Relaxed structures: Sc2Ge2Te5

A uniaxial stress strained Sc2Ge2Te5 along [1-100]. Positive strain is tensile. Indices refer to the conventional cell of the ordered crystal (P-3m1). The atoms and the rest of the lattice relaxed, so that the only stress is the imposed one.

Sc2Ge2Te5 (P-3m1), -1.5% uniaxial strain along [1-100], relaxed in rev-vdW-DF2 (Quantum ESPRESSO):
{"group": "C2/m", "cell": {"a": 7.112, "b": 4.181, "c": 17.134, "beta": 90.35}, "sites": [["Ge", "4i", 0.1664, 0.5, 0.1012], ["Sc", "4i", 0.0005, 0, 0.3164], ["Te", "2a", 0, 0, 0], ["Te", "4i", 0.1663, 0.5, 0.4056], ["Te", "4i", 0.1673, 0.5, 0.7947]]}

Sc2Ge2Te5 (P-3m1), -3% uniaxial strain along [1-100], relaxed in rev-vdW-DF2 (Quantum ESPRESSO):
{"group": "C2/m", "cell": {"a": 7.004, "b": 4.196, "c": 17.207, "beta": 90.76}, "sites": [["Ge", "4i", 0.1659, 0.5, 0.1013], ["Sc", "4i", 0.0009, 0, 0.3165], ["Te", "2a", 0, 0, 0], ["Te", "4i", 0.1658, 0.5, 0.406], ["Te", "4i", 0.168, 0.5, 0.7946]]}

Sc2Ge2Te5 (P-3m1), -4.5% uniaxial strain along [1-100], relaxed in rev-vdW-DF2 (Quantum ESPRESSO):
{"group": "C2/m", "cell": {"a": 6.896, "b": 4.216, "c": 17.279, "beta": 91.21}, "sites": [["Ge", "4i", 0.1653, 0.5, 0.1014], ["Sc", "4i", 0.0012, 0, 0.3167], ["Te", "2a", 0, 0, 0], ["Te", "4i", 0.1652, 0.5, 0.4065], ["Te", "4i", 0.1688, 0.5, 0.7944]]}

Sc2Ge2Te5 (P-3m1), -4.5% uniaxial strain along [1-100], other dimensions held, relaxed in rev-vdW-DF2 (Quantum ESPRESSO):
{"group": "C2/m", "cell": {"a": 6.895, "b": 4.169, "c": 17.065, "beta": 90.0}, "sites": [["Ge", "4i", 0.1629, 0.5, 0.898], ["Sc", "4i", 0.0066, 0, 0.3184], ["Te", "2a", 0, 0, 0], ["Te", "4i", 0.1548, 0.5, 0.5905], ["Te", "4i", 0.174, 0.5, 0.2067]]}
